Relaxed structures: PbZnSSe

Hydrostatic pressure was applied to PbZnSSe. The atoms and the lattice relaxed at each pressure.

PbZnSSe (R3m), unstable to distortion according to a learned potential, relaxed in r2SCAN+rVV10 (VASP):
{"group": "R3m", "cell": {"a": 3.955, "c": 72.336}, "sites": [["Pb", "3a", 0, 0, 0.165], ["Pb", "3a", 0, 0, 0.3867], ["Pb", "3a", 0, 0, 0.5633], ["S", "3a", 0, 0, 0.2094], ["S", "3a", 0, 0, 0.3212], ["S", "3a", 0, 0, 0.4325], ["Se", "3a", 0, 0, 0.0307], ["Se", "3a", 0, 0, 0.61], ["Se", "3a", 0, 0, 0.8091], ["Zn", "3a", 0, 0, 0.2874], ["Zn", "3a", 0, 0, 0.7734], ["Zn", "3a", 0, 0, 0.9949]]}

PbZnSSe (R3m), unstable to distortion according to a learned potential, relaxed in rev-vdW-DF2 (VASP):
{"group": "R3m", "cell": {"a": 3.991, "c": 72.346}, "sites": [["Pb", "3a", 0, 0, 0.1653], ["Pb", "3a", 0, 0, 0.3871], ["Pb", "3a", 0, 0, 0.5631], ["S", "3a", 0, 0, 0.2092], ["S", "3a", 0, 0, 0.321], ["S", "3a", 0, 0, 0.4324], ["Se", "3a", 0, 0, 0.031], ["Se", "3a", 0, 0, 0.6094], ["Se", "3a", 0, 0, 0.8093], ["Zn", "3a", 0, 0, 0.287], ["Zn", "3a", 0, 0, 0.7734], ["Zn", "3a", 0, 0, 0.9951]]}

PbZnSSe (R3m), at 0.5 GPa, relaxed in r2SCAN+rVV10 (VASP):
{"group": "R3m", "cell": {"a": 3.941, "c": 71.961}, "sites": [["Pb", "3a", 0, 0, 0.4367], ["Pb", "3a", 0, 0, 0.6132], ["Pb", "3a", 0, 0, 0.8348], ["S", "3a", 0, 0, 0.5676], ["S", "3a", 0, 0, 0.6789], ["S", "3a", 0, 0, 0.7907], ["Se", "3a", 0, 0, 0.1909], ["Se", "3a", 0, 0, 0.3902], ["Se", "3a", 0, 0, 0.9693], ["Zn", "3a", 0, 0, 0.0051], ["Zn", "3a", 0, 0, 0.2266], ["Zn", "3a", 0, 0, 0.7127]]}

PbZnSSe (R3m), at 0.5 GPa, relaxed in rev-vdW-DF2 (VASP):
{"group": "R3m", "cell": {"a": 3.975, "c": 71.998}, "sites": [["Pb", "3a", 0, 0, 0.1655], ["Pb", "3a", 0, 0, 0.3873], ["Pb", "3a", 0, 0, 0.5632], ["S", "3a", 0, 0, 0.2091], ["S", "3a", 0, 0, 0.321], ["S", "3a", 0, 0, 0.4323], ["Se", "3a", 0, 0, 0.031], ["Se", "3a", 0, 0, 0.6093], ["Se", "3a", 0, 0, 0.8093], ["Zn", "3a", 0, 0, 0.287], ["Zn", "3a", 0, 0, 0.7734], ["Zn", "3a", 0, 0, 0.9951]]}

PbZnSSe (R3m), at 1 GPa, relaxed in r2SCAN+rVV10 (VASP):
{"group": "R3m", "cell": {"a": 3.927, "c": 71.637}, "sites": [["Pb", "3a", 0, 0, 0.1653], ["Pb", "3a", 0, 0, 0.387], ["Pb", "3a", 0, 0, 0.5634], ["S", "3a", 0, 0, 0.2092], ["S", "3a", 0, 0, 0.321], ["S", "3a", 0, 0, 0.4324], ["Se", "3a", 0, 0, 0.0307], ["Se", "3a", 0, 0, 0.6097], ["Se", "3a", 0, 0, 0.8091], ["Zn", "3a", 0, 0, 0.2872], ["Zn", "3a", 0, 0, 0.7734], ["Zn", "3a", 0, 0, 0.9949]]}

PbZnSSe (R3m), at 1 GPa, relaxed in rev-vdW-DF2 (VASP):
{"group": "R3m", "cell": {"a": 3.959, "c": 71.695}, "sites": [["Pb", "3a", 0, 0, 0.1656], ["Pb", "3a", 0, 0, 0.3874], ["Pb", "3a", 0, 0, 0.5633], ["S", "3a", 0, 0, 0.209], ["S", "3a", 0, 0, 0.3209], ["S", "3a", 0, 0, 0.4322], ["Se", "3a", 0, 0, 0.031], ["Se", "3a", 0, 0, 0.6091], ["Se", "3a", 0, 0, 0.8093], ["Zn", "3a", 0, 0, 0.287], ["Zn", "3a", 0, 0, 0.7735], ["Zn", "3a", 0, 0, 0.9951]]}

PbZnSSe (R3m), at 2 GPa, relaxed in r2SCAN+rVV10 (VASP):
{"group": "R3m", "cell": {"a": 3.901, "c": 71.108}, "sites": [["Pb", "3a", 0, 0, 0.4365], ["Pb", "3a", 0, 0, 0.6127], ["Pb", "3a", 0, 0, 0.8345], ["S", "3a", 0, 0, 0.5678], ["S", "3a", 0, 0, 0.679], ["S", "3a", 0, 0, 0.791], ["Se", "3a", 0, 0, 0.191], ["Se", "3a", 0, 0, 0.3906], ["Se", "3a", 0, 0, 0.9692], ["Zn", "3a", 0, 0, 0.0049], ["Zn", "3a", 0, 0, 0.2266], ["Zn", "3a", 0, 0, 0.7128]]}

PbZnSSe (R3m), at 2 GPa, relaxed in rev-vdW-DF2 (VASP):
{"group": "R3m", "cell": {"a": 3.929, "c": 71.201}, "sites": [["Pb", "3a", 0, 0, 0.1659], ["Pb", "3a", 0, 0, 0.3877], ["Pb", "3a", 0, 0, 0.5634], ["S", "3a", 0, 0, 0.2089], ["S", "3a", 0, 0, 0.3208], ["S", "3a", 0, 0, 0.4321], ["Se", "3a", 0, 0, 0.0309], ["Se", "3a", 0, 0, 0.6088], ["Se", "3a", 0, 0, 0.8092], ["Zn", "3a", 0, 0, 0.2869], ["Zn", "3a", 0, 0, 0.7735], ["Zn", "3a", 0, 0, 0.9952]]}
